InAl4 (I4/mmm)

The starting structure is that of Al (Im-3m), with 1/5 of the Al replaced by In in one ordered arrangement.

How was it computed?
We optimised the atoms and lattice with plane-wave PBE in VASP, keeping the symmetry. For comparison we relaxed it with the machine-learned potential PET-OMat-S.

Computing times, on virtual CPUs of a shared server
Method | k-points | One run
PBE (VASP) | 12×12×12 | 78 s on 1 CPU
PET-OMat-S | n/a | under 1 s on 1 CPU
One run is the wall time to compute the 5-atom cell from scratch, at fixed geometry with those k-points, plus any analysis of its bands, orbitals and charges, which differs between methods.

The density of states is a broadened average over interpolated bands, and can be 20% or more from the value at the Fermi level itself. PBE: This metal's shear constants change too much with the k-mesh or smearing to give.

Where are the atoms?
Tetragonal, I4/mmm (No. 139), with a = 2.968 Å, c = 21.219 Å
Al 4e (0, 0, 0.2957), 4e (0, 0, 0.1131)
In 2b (0, 0, 1/2)

What is known of its stability?
At 0 K, PBE finds no imaginary vibration at the zone centre. In PBE it is unstable against its elements.

What does the calculation predict?
Property | PBE | PET-OMat-S
Formation energy (eV/atom) | 0.089 | 0.091
Volume per atom (Å³) | 18.70 | 18.74
Bulk modulus (GPa) | 61 | 59
Density of states at E_F (states/eV per atom) | 0.44 | n/a
Highest phonon at Γ (cm⁻¹) | 285 | 280

It has no band gap in PBE, and the states at the Fermi level are mainly Al p and Al s.